Relaxed structures: HfO2

In HfO2, one Hf atom in 16 was replaced by Ca or Sr. All runs used one cell of 48 atoms, in which the atoms and the lattice relaxed.

Ca substituting for Hf in HfO2 (Pnma), 1 in 16, spin-polarized, relaxed in r2SCAN:
48
Lattice="-5.5508 0 -6.4814 5.5894 0 -6.5144 5.5701 -6.6535 -0.0165" pbc="T T T"
O 0.85 -0.844 -12.49
O 2.674 -2.573 -11.971
O 5.442 -5.822 -10.779
Hf 1.459 -4.116 -10.463
Hf 1.436 -0.814 -10.44
O 3.595 -4.162 -10.226
O 1.982 -5.822 -9.276
O 7.496 -5.822 -9.277
O 2.093 -2.455 -9.275
Hf 4.155 -5.822 -9.054
Hf 4.237 -2.48 -9.061
O 5.719 -4.093 -8.702
O 0.246 -4.005 -8.691
O 0.149 -0.897 -8.685
O 2.915 -4.167 -7.546
O -2.655 -0.824 -7.529
O 2.866 -0.843 -7.482
Hf 1.375 -2.497 -7.254
Hf 6.945 -2.493 -7.27
Hf 1.389 -5.822 -7.191
Hf 6.989 -5.822 -7.221
O 4.816 -5.822 -7.053
O -0.786 -2.515 -6.965
O 4.784 -2.476 -6.982
O 6.332 -4.161 -6.013
O 0.831 -4.146 -5.992
O 0.761 -0.83 -5.996
Hf -1.34 -4.175 -5.762
Hf 4.195 -4.165 -5.839
Hf -1.375 -0.825 -5.823
Hf 4.23 -0.816 -5.778
O 2.69 -5.822 -5.491
O 8.244 -5.822 -5.467
O 2.655 -2.417 -5.474
O 5.463 -5.822 -4.458
O -0.086 -2.543 -4.284
O 5.484 -2.448 -4.3
Hf 1.44 -0.874 -3.965
Hf 1.416 -4.176 -3.942
O 3.563 -4.079 -3.859
O -2.007 -0.911 -3.843
O 3.576 -0.828 -3.728
O 2.074 -2.535 -2.777
Hf 4.218 -2.51 -2.563
Ca 4.157 -5.822 -2.491
O 0.227 -0.985 -2.193
O 2.847 -4.147 -0.984
O 4.841 -5.822 -0.391

Ca substituting for Hf in HfO2 (Pnma), 1 in 16, spin-polarized, relaxed in PBEsol (doubtful):
48
Lattice="-5.5393 0 -6.4653 5.5704 0 -6.4918 5.5548 -6.602 -0.0133" pbc="T T T"
O 0.83 -0.834 -12.454
O 2.647 -2.531 -11.931
O 5.416 -5.777 -10.756
Hf 1.437 -4.113 -10.455
Hf 1.438 -0.819 -10.426
O 3.579 -4.125 -10.198
O 7.459 -5.777 -9.258
O 1.994 -5.777 -9.238
O 2.065 -2.452 -9.246
Hf 4.145 -5.777 -9.008
Hf 4.196 -2.451 -9.015
O 5.691 -4.065 -8.685
O 0.136 -0.886 -8.671
O 0.251 -3.981 -8.643
O 2.917 -4.14 -7.516
O -2.638 -0.812 -7.502
O 2.873 -0.844 -7.484
Hf 1.379 -5.777 -7.186
Hf 6.962 -5.777 -7.217
Hf 1.365 -2.479 -7.235
Hf 6.919 -2.472 -7.248
O 4.804 -5.777 -7.008
O 4.764 -2.461 -6.952
O -0.791 -2.49 -6.939
O 0.814 -4.117 -5.976
O 6.325 -4.12 -6.021
O 0.771 -0.832 -6.008
Hf 4.196 -4.128 -5.782
Hf -1.358 -0.823 -5.768
Hf 4.204 -0.814 -5.757
Hf -1.351 -4.137 -5.744
O 2.676 -5.777 -5.458
O 8.219 -5.777 -5.454
O 2.632 -2.42 -5.453
O 5.506 -5.777 -4.391
O -0.103 -2.487 -4.28
O 5.452 -2.465 -4.293
Hf 1.422 -0.838 -3.976
Hf 1.423 -4.132 -3.947
O 3.544 -4.057 -3.813
O -2.011 -0.895 -3.8
O 3.563 -0.827 -3.72
O 2.049 -2.5 -2.767
Ca 4.156 -5.777 -2.505
Hf 4.181 -2.5 -2.536
O 0.235 -0.971 -2.165
O 2.858 -4.107 -1.006
O 4.822 -5.777 -0.397

Sr substituting for Hf in HfO2 (Pnma), 1 in 16, spin-polarized, relaxed in r2SCAN:
48
Lattice="-5.5558 0.001 -6.4464 5.6896 0.0011 -6.5609 5.6226 -6.7185 -0.0561" pbc="T T T"
O 1.038 -0.859 -12.469
O 2.864 -2.723 -12.112
O 5.545 -5.873 -10.804
Hf 1.508 -4.215 -10.471
Hf 1.476 -0.825 -10.375
O 3.658 -4.237 -10.238
O 7.581 -5.874 -9.258
O 2.151 -2.49 -9.306
O 2.053 -5.875 -9.22
Hf 4.234 -5.874 -9.06
Hf 4.304 -2.543 -9.124
O 5.808 -4.1 -8.722
O 0.281 -3.953 -8.748
O 0.187 -0.93 -8.664
O 3.019 -4.196 -7.583
O -2.603 -0.837 -7.526
Hf 6.994 -2.497 -7.373
O 2.893 -0.893 -7.441
Hf 1.374 -2.534 -7.315
Hf 7.079 -5.876 -7.163
Hf 1.536 -5.875 -7.117
O 4.932 -5.875 -7.078
O -0.747 -2.585 -6.978
O 4.874 -2.446 -7.036
O 6.41 -4.135 -6.065
O 0.972 -4.172 -5.966
O 0.789 -0.897 -6.008
Hf 4.288 -4.177 -5.914
Hf -1.334 -0.853 -5.858
Hf 4.378 -0.799 -5.76
Hf -1.242 -4.232 -5.7
O 2.796 -2.312 -5.603
O 2.866 -5.875 -5.531
O 8.388 -5.876 -5.532
O 5.711 -5.877 -4.457
O 5.504 -2.358 -4.373
O -0.121 -2.678 -4.317
O 3.542 -3.996 -3.988
Hf 1.443 -0.818 -3.969
Hf 1.409 -4.207 -3.872
O -2.082 -1.036 -3.933
O 3.593 -0.795 -3.734
O 2.084 -2.542 -2.803
Sr 4.26 -5.876 -2.598
Hf 4.239 -2.488 -2.619
O 0.214 -1.08 -2.246
O 2.825 -4.138 -0.935
O 4.965 -5.876 -0.375
